Ag2SeS3Ta2O14 (Pm)

This crystal was modelled from AgSe2TaO7 (Cmcm) by replacing 75% of the Se by S in an ordered pattern.

Method
We optimised the atoms and lattice with plane-wave HSE06+D3 in VASP, keeping the symmetry. For comparison we relaxed it with r2SCAN+D3(BJ) (VASP) and the machine-learned potential MACE-MPA-0+D3(BJ).

Computing times, on virtual CPUs of a shared AMD EPYC server
Method | k-points | One run
HSE06+D3 (VASP) | 2×2×2 | 15 min on 16 CPUs
r2SCAN+D3(BJ) (VASP) | 4×4×3 | 3.8 min on 6 CPUs
MACE-MPA-0+D3(BJ) | n/a | 1.1 s on 1 CPU
One run is the wall time to compute the 22-atom cell from scratch, at fixed geometry with those k-points, plus any analysis of its bands, orbitals and charges, which differs between methods. Semilocal runs correct the energies, forces and stresses of HSE06+D3 (VASP) for a coarse k-mesh, and a single run's time leaves them out.

The formation energy's elemental references include the S8 molecule. HSE06+D3 (VASP): In tests on layered crystals, this functional mostly had a layer's own lattice within 1%, but put the layers 2 to 3% too far apart. The HSE06+D3 k-mesh is coarse, which can put its gap about 0.1 eV off.

Structure
Monoclinic, Pm (No. 6), with a = 6.762 Å, b = 7.170 Å, c = 6.855 Å, β = 108.7°
O 1b (0.583, 1/2, 0.594), 1a (0.404, 0, 0.420), 1b (0.204, 1/2, 0.923), 1a (0.790, 0, 0.052), 1a (0.080, 0, 0.774), 1b (0.924, 1/2, 0.217), 2c (0.472, 0.316, 0.217), 2c (0.528, 0.171, 0.793), 2c (0.790, 0.169, 0.549), 2c (0.203, 0.331, 0.458)
Se 1b (0.457, 1/2, 0.049)
S 1a (0.562, 0, 0.941), 1a (0.940, 0, 0.560), 1b (0.053, 1/2, 0.437)
Ag 2c (0.010, 0.248, 0.997)
Ta 2c (0.497, 0.250, 0.502)

Stability
At 0 K, MACE-MPA-0+D3(BJ) finds no imaginary vibration at the zone centre.

Properties
Method | Band gap (eV) | Formation energy (eV/atom) | Volume per atom (Å³) | Bulk modulus (GPa)
HSE06+D3 | 3.76 | n/a | 14.31 | n/a
r2SCAN+D3(BJ) | 2.55 | −1.642 | 13.63 | n/a
MACE-MPA-0+D3(BJ) | n/a | −1.655 | 14.44 | 34

In HSE06+D3 the valence edge is mainly O p and Ag d; the conduction edge is mainly Ta d.